Relaxed structures: IrSi

Films of IrSi with (110) faces were cut to different thicknesses. Each has the bulk's composition, and bare surfaces. The in-plane lattice was held at the bulk's, and all atoms relaxed.

The (110) surface of IrSi (Pnma), 5.6 Å film, relaxed in r2SCAN:
16
Lattice="6.4285 0 0 0 6.2544 0 0 0 18.2094" pbc="T T F"
Si 4.753 6.041 6.669
Ir 3.925 1.873 7.177
Ir 0.344 4.963 7.271
Si 6.071 2.701 7.495
Si 2.208 3.51 7.794
Ir 4.375 4.389 8.402
Ir 1.343 1.351 8.479
Si 3.493 0.335 8.841
Si 6.22 5.92 9.368
Ir 1.942 4.903 9.731
Ir 5.338 1.865 9.808
Si 1.077 2.744 10.416
Si 3.642 3.554 10.715
Ir 2.941 1.292 10.938
Ir 5.788 4.381 11.032
Si 4.96 0.213 11.54

The (110) surface of IrSi (Pnma), 5.6 Å film, relaxed in PBEsol:
16
Lattice="6.4073 0 0 0 6.2558 0 0 0 18.2094" pbc="T T F"
Si 4.776 6.06 6.679
Ir 3.917 1.884 7.199
Ir 0.371 4.987 7.3
Si 6.067 2.719 7.497
Si 2.209 3.51 7.802
Ir 4.374 4.379 8.417
Ir 1.342 1.337 8.465
Si 3.484 0.314 8.831
Si 6.197 5.942 9.379
Ir 1.932 4.919 9.744
Ir 5.307 1.877 9.793
Si 1.065 2.746 10.407
Si 3.614 3.537 10.712
Ir 2.903 1.269 10.91
Ir 5.764 4.372 11.01
Si 4.905 0.196 11.53

The (110) surface of IrSi (Pnma), 7.0 Å film, relaxed in r2SCAN:
20
Lattice="6.4285 0 0 0 6.2544 0 0 0 19.6066" pbc="T T F"
Si 4.833 6.013 6.682
Ir 3.999 1.854 7.201
Ir 0.443 4.957 7.346
Si 6.123 2.711 7.507
Si 2.266 3.446 7.795
Ir 1.362 1.291 8.449
Ir 4.43 4.374 8.432
Si 3.577 0.348 8.889
Si 6.166 5.9 9.376
Ir 2 4.96 9.755
Ir 5.32 1.833 9.852
Si 1.154 2.773 10.23
Si 3.742 3.476 10.717
Ir 2.89 1.246 11.175
Ir 5.958 4.418 11.157
Si 5.054 0.319 11.812
Si 1.197 5.838 12.1
Ir 0.448 1.83 12.261
Ir 3.321 4.981 12.406
Si 2.487 2.886 12.925

The (110) surface of IrSi (Pnma), 7.0 Å film, relaxed in PBEsol:
20
Lattice="6.4073 0 0 0 6.2558 0 0 0 19.6066" pbc="T T F"
Si 4.857 6.028 6.704
Ir 3.995 1.857 7.228
Ir 0.468 4.97 7.375
Si 6.124 2.72 7.51
Si 2.277 3.451 7.793
Ir 1.372 1.274 8.444
Ir 4.435 4.359 8.462
Si 3.571 0.33 8.899
Si 6.152 5.91 9.396
Ir 5.304 1.837 9.838
Ir 1.992 4.965 9.769
Si 1.144 2.782 10.211
Si 3.725 3.458 10.707
Ir 2.86 1.231 11.145
Ir 5.924 4.402 11.163
Si 5.019 0.323 11.813
Si 1.172 5.848 12.097
Ir 0.421 1.842 12.232
Ir 3.3 4.985 12.379
Si 2.439 2.9 12.902

The (110) surface of IrSi (Pnma), 8.4 Å film, relaxed in r2SCAN:
24
Lattice="6.4285 0 0 0 6.2544 0 0 0 21.0037" pbc="T T F"
Si 4.831 6.016 6.689
Ir 4.025 1.876 7.207
Ir 0.453 4.967 7.324
Si 6.169 2.714 7.485
Si 2.293 3.481 7.806
Ir 1.398 1.318 8.487
Ir 4.464 4.384 8.482
Si 3.59 0.358 8.893
Si 6.198 5.921 9.347
Ir 5.334 1.852 9.816
Ir 2.014 4.975 9.799
Si 1.189 2.753 10.313
Si 3.737 3.501 10.69
Ir 2.913 1.28 11.204
Ir 6.022 4.402 11.188
Si 5.158 0.334 11.657
Si 1.337 5.897 12.111
Ir 0.463 1.871 12.522
Ir 3.529 4.936 12.517
Si 2.634 2.773 13.198
Si 5.186 3.54 13.518
Ir 4.474 1.288 13.68
Ir 0.902 4.378 13.797
Si 0.096 0.238 14.315

The (110) surface of IrSi (Pnma), 8.4 Å film, relaxed in PBEsol:
24
Lattice="6.4073 0 0 0 6.2558 0 0 0 21.0037" pbc="T T F"
Si 4.874 6.037 6.719
Ir 4.042 1.888 7.249
Ir 0.499 4.989 7.358
Si 6.189 2.734 7.496
Si 2.318 3.488 7.811
Ir 1.424 1.309 8.495
Ir 4.483 4.373 8.522
Si 3.595 0.34 8.905
Si 6.197 5.937 9.362
Ir 5.333 1.861 9.819
Ir 2.017 4.984 9.823
Si 1.186 2.768 10.307
Si 3.724 3.487 10.697
Ir 2.893 1.272 11.181
Ir 5.985 4.395 11.185
Si 5.121 0.319 11.642
Si 1.315 5.916 12.098
Ir 0.427 1.883 12.482
Ir 3.487 4.947 12.508
Si 2.592 2.767 13.192
Si 5.129 3.521 13.508
Ir 4.412 1.267 13.646
Ir 0.868 4.367 13.754
Si 0.036 0.218 14.285

The (110) surface of IrSi (Pnma), 9.8 Å film, relaxed in r2SCAN:
28
Lattice="6.4285 0 0 0 6.2544 0 0 0 22.4009" pbc="T T F"
Si 4.89 6.029 6.671
Ir 4.039 1.869 7.183
Ir 0.492 4.971 7.367
Si 6.177 2.703 7.495
Si 2.297 3.437 7.815
Ir 4.468 4.39 8.405
Ir 1.395 1.291 8.488
Si 3.616 0.359 8.868
Si 6.183 5.883 9.393
Ir 2.059 4.959 9.806
Ir 5.36 1.838 9.872
Si 1.196 2.749 10.313
Si 3.779 3.494 10.656
Ir 2.889 1.264 11.152
Ir 6.073 4.392 11.249
Si 5.184 0.367 11.745
Si 1.338 5.877 12.088
Ir 3.603 4.965 12.529
Ir 0.474 1.832 12.595
Si 2.78 2.756 13.008
Si 5.346 3.486 13.533
Ir 1.139 4.418 13.913
Ir 4.494 1.263 13.996
Si 0.236 0.31 14.586
Si 2.785 5.83 14.905
Ir 2.041 1.844 15.034
Ir 4.923 4.996 15.218
Si 4.072 2.902 15.73

The (110) surface of IrSi (Pnma), 9.8 Å film, relaxed in PBEsol:
28
Lattice="6.4073 0 0 0 6.2558 0 0 0 22.4009" pbc="T T F"
Si 4.96 6.041 6.716
Ir 4.084 1.872 7.244
Ir 0.56 4.982 7.409
Si 6.224 2.719 7.513
Si 2.349 3.441 7.825
Ir 1.448 1.279 8.514
Ir 4.512 4.369 8.472
Si 3.64 0.329 8.892
Si 6.204 5.901 9.41
Ir 5.381 1.842 9.88
Ir 2.077 4.97 9.854
Si 1.207 2.767 10.312
Si 3.783 3.476 10.664
Ir 2.895 1.258 11.147
Ir 6.038 4.386 11.254
Si 5.15 0.348 11.737
Si 1.318 5.895 12.089
Ir 0.449 1.842 12.547
Ir 3.552 4.97 12.52
Si 2.729 2.773 12.991
Si 5.292 3.457 13.509
Ir 4.421 1.241 13.929
Ir 1.077 4.406 13.887
Si 0.176 0.313 14.576
Si 2.708 5.847 14.888
Ir 1.965 1.854 14.992
Ir 4.849 5 15.157
Si 3.972 2.914 15.685
